Relaxed structures: AuCoIn

In AuCoIn, every Co atom was replaced by Ni, Pd or Ag. Each began in the structure of AuCoIn, and the atoms and the lattice relaxed within its symmetry.

AuPdIn (P63/mmc), held on the lattice of AuCoIn, relaxed in PBEsol (VASP):
{"group": "P6_3/mmc", "cell": {"a": 4.448, "c": 5.486}, "sites": [["Au", "2a", 0, 0, 0], ["In", "2c", "1/3", "2/3", 0.25], ["Pd", "2d", "1/3", "2/3", 0.75]]}
